Relaxed structures: CaSe

A uniaxial stress strained CaSe along [001]. Positive strain is tensile. The atoms and the rest of the lattice relaxed, so that the only stress is the imposed one.

CaSe (Fm-3m), +0.75% uniaxial strain along [001], relaxed in PBEsol (Quantum ESPRESSO):
{"group": "I4/mmm", "cell": {"a": 4.145, "c": 5.911}, "sites": [["Ca", "2a", 0, 0, 0], ["Se", "2b", 0, 0, 0.5]]}

CaSe (Fm-3m), +0.75% uniaxial strain along [001], relaxed in PBE (ABINIT):
{"group": "I4/mmm", "cell": {"a": 4.208, "c": 6.004}, "sites": [["Ca", "2a", 0, 0, 0], ["Se", "2b", 0, 0, 0.5]]}

CaSe (Fm-3m), +0.75% uniaxial strain along [001], relaxed in optB88-vdW (CP2K):
{"group": "I4/mmm", "cell": {"a": 4.185, "c": 5.97}, "sites": [["Ca", "2a", 0, 0, 0], ["Se", "2b", 0, 0, 0.5]]}

CaSe (Fm-3m), +1.5% uniaxial strain along [001], relaxed in PBEsol (Quantum ESPRESSO):
{"group": "I4/mmm", "cell": {"a": 4.14, "c": 5.955}, "sites": [["Ca", "2a", 0, 0, 0], ["Se", "2b", 0, 0, 0.5]]}

CaSe (Fm-3m), +1.5% uniaxial strain along [001], relaxed in PBE (ABINIT):
{"group": "I4/mmm", "cell": {"a": 4.204, "c": 6.048}, "sites": [["Ca", "2a", 0, 0, 0], ["Se", "2b", 0, 0, 0.5]]}

CaSe (Fm-3m), +1.5% uniaxial strain along [001], relaxed in optB88-vdW (CP2K):
{"group": "I4/mmm", "cell": {"a": 4.181, "c": 6.014}, "sites": [["Ca", "2a", 0, 0, 0], ["Se", "2b", 0, 0, 0.5]]}

CaSe (Fm-3m), +2.25% uniaxial strain along [001], relaxed in PBEsol (Quantum ESPRESSO):
{"group": "I4/mmm", "cell": {"a": 4.136, "c": 5.999}, "sites": [["Ca", "2a", 0, 0, 0], ["Se", "2b", 0, 0, 0.5]]}

CaSe (Fm-3m), +2.25% uniaxial strain along [001], relaxed in PBE (ABINIT):
{"group": "I4/mmm", "cell": {"a": 4.199, "c": 6.093}, "sites": [["Ca", "2a", 0, 0, 0], ["Se", "2b", 0, 0, 0.5]]}

CaSe (Fm-3m), +2.25% uniaxial strain along [001], relaxed in optB88-vdW (CP2K):
{"group": "I4/mmm", "cell": {"a": 4.177, "c": 6.059}, "sites": [["Ca", "2a", 0, 0, 0], ["Se", "2b", 0, 0, 0.5]]}

CaSe (Fm-3m), +2.25% uniaxial strain along [001], other dimensions held, relaxed in PBEsol (Quantum ESPRESSO):
{"group": "I4/mmm", "cell": {"a": 4.149, "c": 5.999}, "sites": [["Ca", "2a", 0, 0, 0], ["Se", "2b", 0, 0, 0.5]]}

CaSe (Fm-3m), +2.25% uniaxial strain along [001], other dimensions held, relaxed in PBE (ABINIT):
{"group": "I4/mmm", "cell": {"a": 4.214, "c": 6.093}, "sites": [["Ca", "2a", 0, 0, 0], ["Se", "2b", 0, 0, 0.5]]}

CaSe (Fm-3m), +2.25% uniaxial strain along [001], other dimensions held, relaxed in optB88-vdW (CP2K):
{"group": "I4/mmm", "cell": {"a": 4.19, "c": 6.059}, "sites": [["Ca", "2a", 0, 0, 0], ["Se", "2b", 0, 0, 0.5]]}
